Relaxed structures: Al5NP4

In Al5NP4, every Al atom was replaced by Ga or In. Each began in the structure of Al5NP4, and the atoms and the lattice relaxed within its symmetry.

Al5NP4 (Imm2), relaxed in r2SCAN:
{"group": "Imm2", "cell": {"a": 3.709, "b": 18.773, "c": 5.192}, "sites": [["Al", "2a", 0, 0, 0.067], ["Al", "4d", 0, 0.2003, 0.981], ["Al", "4d", 0, 0.4174, 0.9779], ["N", "2b", 0, 0.5, 0.7596], ["P", "4d", 0, 0.0919, 0.7535], ["P", "4d", 0, 0.3075, 0.7493]]}

Al5NP4 (Imm2), relaxed in PBEsol:
{"group": "Imm2", "cell": {"a": 3.702, "b": 18.774, "c": 5.175}, "sites": [["Al", "2a", 0, 0, 0.0702], ["Al", "4d", 0, 0.2004, 0.9793], ["Al", "4d", 0, 0.4177, 0.978], ["N", "2b", 0, 0.5, 0.7578], ["P", "4d", 0, 0.0916, 0.7543], ["P", "4d", 0, 0.308, 0.7495]]}

Al5NP4 (Imm2), relaxed in r2SCAN+rVV10:
{"group": "Imm2", "cell": {"a": 3.702, "b": 18.754, "c": 5.181}, "sites": [["Al", "2a", 0, 0, 0.9323], ["Al", "4d", 0, 0.2003, 0.0195], ["Al", "4d", 0, 0.4174, 0.0221], ["N", "2b", 0, 0.5, 0.2408], ["P", "4d", 0, 0.0919, 0.2463], ["P", "4d", 0, 0.3076, 0.2506]]}

Ga5NP4 (Imm2), relaxed in PBEsol:
{"group": "Imm2", "cell": {"a": 3.718, "b": 18.677, "c": 5.208}, "sites": [["Ga", "2a", 0, 0, 0.0586], ["Ga", "4d", 0, 0.2009, 0.9837], ["Ga", "4d", 0, 0.4153, 0.9828], ["N", "2b", 0, 0.5, 0.7565], ["P", "4d", 0, 0.0934, 0.7533], ["P", "4d", 0, 0.3067, 0.7476]]}

Ga5NP4 (Imm2), relaxed in r2SCAN+rVV10:
{"group": "Imm2", "cell": {"a": 3.716, "b": 18.667, "c": 5.205}, "sites": [["Ga", "2a", 0, 0, 0.942], ["Ga", "4d", 0, 0.2008, 0.016], ["Ga", "4d", 0, 0.4151, 0.0173], ["N", "2b", 0, 0.5, 0.2431], ["P", "4d", 0, 0.0934, 0.2467], ["P", "4d", 0, 0.3066, 0.2524]]}

In5NP4 (Imm2), relaxed in r2SCAN:
{"group": "Imm2", "cell": {"a": 4.044, "b": 20.365, "c": 5.679}, "sites": [["In", "2a", 0, 0, 0.0584], ["In", "4d", 0, 0.2006, 0.9822], ["In", "4d", 0, 0.4137, 0.9846], ["N", "2b", 0, 0.5, 0.7545], ["P", "4d", 0, 0.0932, 0.7544], ["P", "4d", 0, 0.3063, 0.7474]]}

In5NP4 (Imm2), relaxed in PBEsol:
{"group": "Imm2", "cell": {"a": 4.025, "b": 20.271, "c": 5.654}, "sites": [["In", "2a", 0, 0, 0.0592], ["In", "4d", 0, 0.2008, 0.9817], ["In", "4d", 0, 0.4138, 0.9849], ["N", "2b", 0, 0.5, 0.7539], ["P", "4d", 0, 0.0931, 0.7546], ["P", "4d", 0, 0.3065, 0.7473]]}

In5NP4 (Imm2), relaxed in r2SCAN+rVV10:
{"group": "Imm2", "cell": {"a": 4.028, "b": 20.305, "c": 5.656}, "sites": [["In", "2a", 0, 0, 0.0595], ["In", "4d", 0, 0.2007, 0.9814], ["In", "4d", 0, 0.4138, 0.9847], ["N", "2b", 0, 0.5, 0.7539], ["P", "4d", 0, 0.0931, 0.7547], ["P", "4d", 0, 0.3065, 0.7475]]}

Ga5NP4 (Imm2), held on the lattice of Al5NP4, relaxed in r2SCAN:
{"group": "Imm2", "cell": {"a": 3.709, "b": 18.773, "c": 5.192}, "sites": [["Ga", "2a", 0, 0, 0.0572], ["Ga", "4d", 0, 0.2007, 0.9837], ["Ga", "4d", 0, 0.4151, 0.9822], ["N", "2b", 0, 0.5, 0.7572], ["P", "4d", 0, 0.0935, 0.7537], ["P", "4d", 0, 0.3065, 0.7483]]}

Ga5NP4 (Imm2), held on the lattice of Al5NP4, relaxed in PBEsol:
{"group": "Imm2", "cell": {"a": 3.702, "b": 18.774, "c": 5.175}, "sites": [["Ga", "2a", 0, 0, 0.9416], ["Ga", "4d", 0, 0.2009, 0.0172], ["Ga", "4d", 0, 0.4154, 0.0179], ["N", "2b", 0, 0.5, 0.2438], ["P", "4d", 0, 0.0934, 0.2459], ["P", "4d", 0, 0.3068, 0.2514]]}

Ga5NP4 (Imm2), held on the lattice of Al5NP4, relaxed in r2SCAN+rVV10:
{"group": "Imm2", "cell": {"a": 3.702, "b": 18.754, "c": 5.181}, "sites": [["Ga", "2a", 0, 0, 0.0578], ["Ga", "4d", 0, 0.2008, 0.9833], ["Ga", "4d", 0, 0.4152, 0.9821], ["N", "2b", 0, 0.5, 0.7568], ["P", "4d", 0, 0.0934, 0.7539], ["P", "4d", 0, 0.3066, 0.7484]]}
